Sc3GaN2 (P63/mmc)

This crystal was built from Sc3InN2 (P63/mmc) by replacing In by Ga.

VASP relaxed the cell in r2SCAN, with PBE PAW potentials (N, Sc_sv, Ga_d), a 520 eV cutoff, Gaussian smearing of 0.1 eV. A copy was also relaxed with PBEsol (VASP) and the machine-learned potential PET-OMat-S.

Computing times, on virtual CPUs of a shared Intel Xeon server
Method | k-points | One run
r2SCAN (VASP) | 11×11×2 | 4.7 min on 2 CPUs
PBEsol (VASP) | 11×11×2 | 3.3 min on 1 CPU
TM (VASP) | 11×11×2 | 4.1 min on 2 CPUs
PET-OMat-S | n/a | under 1 s on 1 CPU
One run is the wall time to compute the 12-atom cell from scratch, at fixed geometry with those k-points, plus any analysis of its bands, orbitals and charges, which differs between methods.

The density of states is a broadened average over interpolated bands, and can be 20% or more from the value at the Fermi level itself.

The crystal is hexagonal (P63/mmc). Its primitive cell in POSCAR format:
Sc3GaN2
1.0
3.213 0 0
-1.6065 2.7826 0
0 0 19.243
N Sc Ga
4 6 2
Direct
0.3333 0.6667 0.5694
0.6667 0.3333 0.4306
0.6667 0.3333 0.0694
0.3333 0.6667 0.9306
0 0 0
0 0 0.5
0.3333 0.6667 0.1308
0.6667 0.3333 0.8692
0.6667 0.3333 0.6308
0.3333 0.6667 0.3692
0 0 0.25
0 0 0.75

At 0 K, PET-OMat-S finds no imaginary vibration in a supercell of 48 atoms.

Property | Method and value
Formation energy (eV/atom) | r2SCAN gives −1.671, PBEsol gives −1.604, PET-OMat-S gives −1.502
Volume per atom (Å³) | r2SCAN gives 14.34, PBEsol gives 14.02, PET-OMat-S gives 14.50
Bulk modulus (GPa) | PET-OMat-S gives 120
Density of states within 0.4 eV of E_F (states/eV per atom) | r2SCAN gives 0.28, PBEsol gives 0.34

It has no band gap in r2SCAN, and the states at the Fermi level are mainly Sc d.